Relaxed structures: LuH3

In LuH3, one Lu atom in 6 was replaced by Ca or Zr. All runs used one cell of 24 atoms, in which the atoms and the lattice relaxed.

LuH3 (P-3c1), relaxed in r2SCAN (our DFT code):
{"group": "P-3c1", "cell": {"a": 6.1, "c": 6.385}, "sites": [["H", "2a", 0, 0, 0.25], ["H", "4d", "1/3", "2/3", 0.1886], ["H", "12g", 0.0342, 0.3544, 0.9105], ["Lu", "6f", 0, 0.3379, 0.25]]}

LuH3 (P-3c1), relaxed in BEEF-vdW (VASP):
{"group": "P-3c1", "cell": {"a": 6.176, "c": 6.469}, "sites": [["H", "2a", 0, 0, 0.25], ["H", "4d", "1/3", "2/3", 0.1868], ["H", "12g", 0.0401, 0.3588, 0.9121], ["Lu", "6f", 0, 0.3393, 0.25]]}

LuH3 (P-3c1), relaxed in r2SCAN+D3(BJ)-ATM+SOC (our DFT code):
{"group": "P-3c1", "cell": {"a": 6.072, "c": 6.35}, "sites": [["H", "2a", 0, 0, 0.25], ["H", "4d", "1/3", "2/3", 0.1889], ["H", "12g", 0.0332, 0.3537, 0.9103], ["Lu", "6f", 0, 0.3376, 0.25]]}

LuH3 (P-3c1), relaxed in HSE06 (our DFT code):
{"group": "P-3c1", "cell": {"a": 6.134, "c": 6.412}, "sites": [["H", "2a", 0, 0, 0.25], ["H", "4d", "1/3", "2/3", 0.1849], ["H", "12g", 0.034, 0.3544, 0.9098], ["Lu", "6f", 0, 0.3378, 0.25]]}

Ca substituting for Lu in LuH3 (P-3c1), 1 in 6, relaxed in r2SCAN (our DFT code):
24
Lattice="6.1483 0 0 -3.0741 5.3248 0.0022 0 0.0027 6.4556" pbc="T T T"
H 4.213 0.02 0.53
H 0.985 1.864 0.533
H 4.024 3.44 0.531
Ca 2.05 0.001 1.614
H 6.097 0.001 1.614
Lu -1.025 1.776 1.615
H 0.026 3.506 1.574
Lu 2.049 3.55 1.615
H 3.1 1.82 1.656
H 0.95 1.886 2.699
H 4.059 3.462 2.697
H 1.139 5.306 2.7
H 5.098 1.763 3.833
H 2.074 3.536 3.834
H 2.05 0.034 3.868
Lu 4.089 0.002 4.842
H 6.144 0.002 4.842
Lu 1.029 1.77 4.843
H 0.002 3.548 4.771
Lu -2.045 3.559 4.843
H 3.076 1.781 4.915
H -1.024 5.295 5.818
H -1 1.793 5.852
H 2.024 3.566 5.852

Ca substituting for Lu in LuH3 (P-3c1), 1 in 6, relaxed in PBEsol (our DFT code):
24
Lattice="6.0978 0 0 -3.0489 5.2813 0.0057 0 0.0069 6.3759" pbc="T T T"
H 4.184 0.026 0.542
H 0.981 1.847 0.546
H 3.983 3.404 0.544
H 0.023 3.482 1.52
Ca 2.034 0.002 1.594
H 6.052 0.002 1.594
Lu -1.017 1.763 1.596
Lu 2.032 3.522 1.598
H 3.072 1.802 1.674
H 0.934 1.88 2.65
H 4.03 3.438 2.647
H 1.135 5.259 2.652
H 2.035 0.054 3.833
H 5.043 1.746 3.801
H 2.069 3.502 3.803
H 0.001 3.524 4.645
Lu 4.056 0.005 4.782
H 6.095 0.005 4.782
Lu 1.02 1.762 4.785
Lu -2.029 3.53 4.785
H 3.05 1.768 4.925
H -1.014 5.238 5.737
H -0.98 1.789 5.767
H 1.994 3.546 5.769

Ca substituting for Lu in LuH3 (P-3c1), 1 in 6, relaxed in BEEF-vdW (VASP):
24
Lattice="6.2175 0 0 -3.1087 5.3845 0.004 0 0.0048 6.5406" pbc="T T T"
H 4.256 0.059 0.526
H 1.032 1.861 0.533
H 4.04 3.467 0.527
H 0.024 3.549 1.533
Ca 2.075 0.001 1.635
H 6.17 0.001 1.635
Lu -1.038 1.799 1.636
Lu 2.071 3.588 1.638
H 3.133 1.838 1.742
H 0.931 1.919 2.747
H 4.141 3.526 2.742
H 1.147 5.328 2.748
H 2.083 0.094 3.905
H 5.103 1.763 3.872
H 2.141 3.54 3.873
H 0.003 3.588 4.72
Lu 4.126 0.004 4.905
H 6.211 0.004 4.905
Lu 1.045 1.795 4.909
Lu -2.064 3.596 4.906
H 3.111 1.803 5.095
H -0.968 1.852 5.942
H 1.994 3.629 5.943
H -1.026 5.297 5.91

Ca substituting for Lu in LuH3 (P-3c1), 1 in 6, relaxed in r2SCAN+D3(BJ)-ATM+SOC (our DFT code):
24
Lattice="6.121 0 0 -3.0605 5.301 0.0031 0 0.0037 6.4193" pbc="T T T"
H 4.195 0.017 0.53
H 0.978 1.856 0.532
H 4.008 3.427 0.53
Ca 2.041 0.001 1.605
H 6.07 0.001 1.605
Lu -1.02 1.768 1.606
H 3.086 1.812 1.645
H 0.026 3.491 1.568
Lu 2.04 3.535 1.607
H 0.948 1.876 2.682
H 4.039 3.446 2.681
H 1.135 5.286 2.683
H 2.041 0.032 3.847
H 5.077 1.757 3.813
H 2.063 3.522 3.814
H 0.002 3.534 4.746
Lu 4.071 0.003 4.815
H 6.117 0.003 4.815
Lu 1.025 1.763 4.816
Lu -2.036 3.544 4.816
H 3.062 1.773 4.887
H -0.997 1.785 5.819
H 2.016 3.55 5.819
H -1.019 5.274 5.785

Zr substituting for Lu in LuH3 (P-3c1), 1 in 6, relaxed in r2SCAN (our DFT code):
24
Lattice="6.0503 0 0 -3.0252 5.25 0.0079 0 0.0095 6.2965" pbc="T T T"
H 3.964 0.124 0.597
H 1.179 1.639 0.597
H 3.949 3.444 0.598
H -0.027 3.55 1.244
H 0.049 0.002 1.574
Zr 2.03 0.002 1.574
Lu 5.036 1.758 1.579
Lu 2.011 3.496 1.577
H 2.998 1.705 1.912
H 0.923 1.81 2.558
H -1.846 3.615 2.559
H 0.939 5.13 2.559
H 2.02 0.13 3.668
H 4.918 1.707 3.708
H 2.126 3.443 3.707
H -0.001 3.507 4.438
Lu 4.026 0.007 4.722
H 6.049 0.007 4.722
Lu 1.01 1.764 4.718
Lu 4.036 3.501 4.735
H 3.024 1.757 5.014
H -0.899 1.822 5.746
H 1.893 3.557 5.745
H -1.005 5.135 5.785

Zr substituting for Lu in LuH3 (P-3c1), 1 in 6, relaxed in PBEsol (our DFT code):
24
Lattice="5.9995 0 0 -2.9997 5.2052 -0.002 0 -0.0023 6.2138" pbc="T T T"
H 3.932 0.097 0.603
H 1.135 1.639 0.599
H 3.948 3.457 0.601
H -0.024 3.512 1.211
H 0.043 -0.001 1.553
Zr 2.006 -0.001 1.553
Lu 4.995 1.74 1.554
Lu 1.996 3.464 1.551
H 2.976 1.692 1.894
H 0.948 1.747 2.504
H -1.865 3.565 2.506
H 0.933 5.107 2.502
H 2 0.092 3.639
H 4.904 1.692 3.672
H 2.083 3.42 3.67
H 0.001 3.465 4.359
Lu 3.992 -0.002 4.66
H 5.997 -0.002 4.66
Lu 1.002 1.737 4.655
Lu -1.998 3.465 4.663
H 3 1.736 4.959
H -0.916 1.782 5.649
H 1.904 3.51 5.646
H -0.999 5.11 5.68

Zr substituting for Lu in LuH3 (P-3c1), 1 in 6, relaxed in BEEF-vdW (VASP):
24
Lattice="6.1106 0 0 -3.0553 5.3046 0.013 0 0.0157 6.3668" pbc="T T T"
H 3.992 0.153 0.598
H 1.224 1.644 0.6
H 3.962 3.447 0.598
H -0.03 3.595 1.23
H 0.056 0.004 1.592
Zr 2.061 0.004 1.592
Lu 5.085 1.783 1.599
Lu 2.03 3.53 1.598
H 3.026 1.718 1.966
H 0.907 1.866 2.599
H -1.832 3.668 2.596
H 0.937 5.16 2.598
H 2.043 0.161 3.695
H 4.943 1.721 3.742
H 2.17 3.468 3.741
H -0.001 3.549 4.468
Lu 4.062 0.012 4.775
H 6.11 0.012 4.775
Lu 1.022 1.79 4.77
Lu 4.077 3.538 4.793
H 3.054 1.779 5.096
H -0.885 1.86 5.822
H 1.887 3.607 5.821
H -1.013 5.167 5.868

Zr substituting for Lu in LuH3 (P-3c1), 1 in 6, relaxed in r2SCAN+D3(BJ)-ATM+SOC (our DFT code):
24
Lattice="6.0255 0 0 -3.0128 5.2271 0.0061 0 0.0074 6.2653" pbc="T T T"
H 3.951 0.122 0.594
H 1.169 1.635 0.593
H 3.935 3.435 0.594
H -0.026 3.532 1.235
H 0.046 0.002 1.566
Zr 2.019 0.002 1.566
Lu 5.015 1.75 1.571
Lu 2.002 3.481 1.568
H 2.987 1.699 1.904
H 0.922 1.796 2.544
H -1.844 3.596 2.545
H 0.939 5.109 2.545
H 2.012 0.125 3.653
H 4.901 1.699 3.69
H 2.115 3.427 3.689
H -0.001 3.49 4.412
Lu 4.01 0.006 4.699
H 6.025 0.006 4.699
Lu 1.006 1.754 4.695
Lu 4.019 3.484 4.71
H 3.012 1.748 4.992
H -0.898 1.811 5.715
H 1.888 3.539 5.714
H -1.001 5.113 5.751
